Orthorhombic TiTaNb2Rh4 from first principles

This crystal was built from TiTaNb2Ru4 (Amm2; itself made from NbRu by substitution) by replacing Ru by Rh.

VASP relaxed the cell in PBEsol, with PBE PAW potentials (Ti_sv, Nb_sv, Rh_pv, Ta_pv), a 450 eV cutoff, Gaussian smearing of 0.1 eV. A copy was also relaxed with the machine-learned potential PET-OMat-S.

Computing times, on virtual CPUs of a shared server
Method | k-points | One run
PBEsol (VASP) | 9×8×8 | 2.9 min on 2 CPUs
r2SCAN (VASP) | 9×8×8 | 5.2 min on 4 CPUs
PET-OMat-S | n/a | under 1 s on 1 CPU
One run is the wall time to compute the 8-atom cell from scratch, at fixed geometry with those k-points, plus any analysis of its bands, orbitals and charges, which differs between methods.

The density of states is a broadened average over interpolated bands, and can be 20% or more from the value at the Fermi level itself.

The crystal is orthorhombic (Amm2). Its primitive cell in fractional coordinates:
a, b, c = 4.233, 5.385, 5.385 Å; α, β, γ = 82.04°, 90°, 90°
Ti 0 0.4692 0.4692
Nb 0 0.0263 0.0263
Nb 0.5 0.2226 0.2226
Rh 0 0.527 0.9647
Rh 0 0.9647 0.527
Rh 0.5 0.7175 0.2885
Rh 0.5 0.2885 0.7175
Ta 0.5 0.7841 0.7841

At 0 K, PET-OMat-S finds no imaginary vibration in a supercell of 64 atoms.

Property | Method and value
Formation energy (eV/atom) | PBEsol gives −0.550, PET-OMat-S gives −0.522
Volume per atom (Å³) | PBEsol gives 15.19, PET-OMat-S gives 15.81
Bulk modulus (GPa) | PET-OMat-S gives 210
Density of states at E_F (states/eV per atom) | PBEsol gives 0.47

It has no band gap in PBEsol, and the states at the Fermi level are mainly Rh d and Nb d.